Crystal record: Ga5NPAs3 (Imm2)

The starting structure is that of GaAs (F-43m), with 1/5 of the As replaced by N and 1/5 of the As replaced by P in one ordered arrangement.

Structure relaxed by HSE06 in our DFT code. Relaxed separately: r2SCAN (our DFT code) and the machine-learned potential MACE-MPA-0+D3(BJ).

Computing times, on virtual CPUs of a shared AMD EPYC server
Method | k-points | One run
HSE06 (our DFT code) | 7×7×7 | 79 s on 12 CPUs
HSE06 (VASP) | 4×4×4 | not given
r2SCAN (our DFT code) | 7×7×7 | 2.8 min on 1 CPU
r2SCAN+D3(BJ)-ATM (our DFT code) | 7×7×7 | 2.7 min on 4 CPUs
HISS (our DFT code) | 4×4×4 | 90 s on 2 CPUs
MACE-MPA-0+D3(BJ) | n/a | under 1 s on 1 CPU
One run is the wall time to compute the 10-atom cell from scratch, at fixed geometry with those k-points, plus any analysis of its bands, orbitals and charges, which differs between methods. Semilocal runs correct the energies, forces and stresses of HSE06 (VASP) for a coarse k-mesh, and a single run's time leaves them out.

The formation energy's elemental references include orthorhombic P.

The crystal is orthorhombic (Imm2). Its primitive cell in extended XYZ format, in Å:
10
Lattice="-3.8318 0 0 0 -3.8319 0 -1.9159 -1.9159 13.387" pbc="T T T"
N -1.916 -3.832 12.029
P -1.916 -3.832 6.809
Ga -1.916 -1.916 12.946
Ga -3.832 -3.832 11.111
Ga -1.916 -1.916 8.186
Ga -3.832 -3.832 5.433
Ga -1.916 -1.916 2.485
As -3.832 -1.916 9.647
As -3.832 -1.916 3.958
As -1.916 -3.832 1.025

Method | Band gap (eV) | Formation energy (eV/atom) | Volume per atom (Å³) | Bulk modulus (GPa)
HSE06 | 0.84 | −0.307 | 19.66 | n/a
r2SCAN | 0.51 | −0.331 | 19.55 | n/a
MACE-MPA-0+D3(BJ) | n/a | −0.253 | 19.64 | 81

In HSE06 the gap is direct. Local-orbital WC in the program SIESTA disagrees on the band gap, giving 0.08 eV. optPBE-vdW typically makes a semiconductor's gap 1.0 eV too narrow. OptPBE-vdW in the program VASP disagrees on the band gap, giving 0.09 eV.

At 0 K, PBEsol in our DFT code finds no imaginary vibration at the zone centre.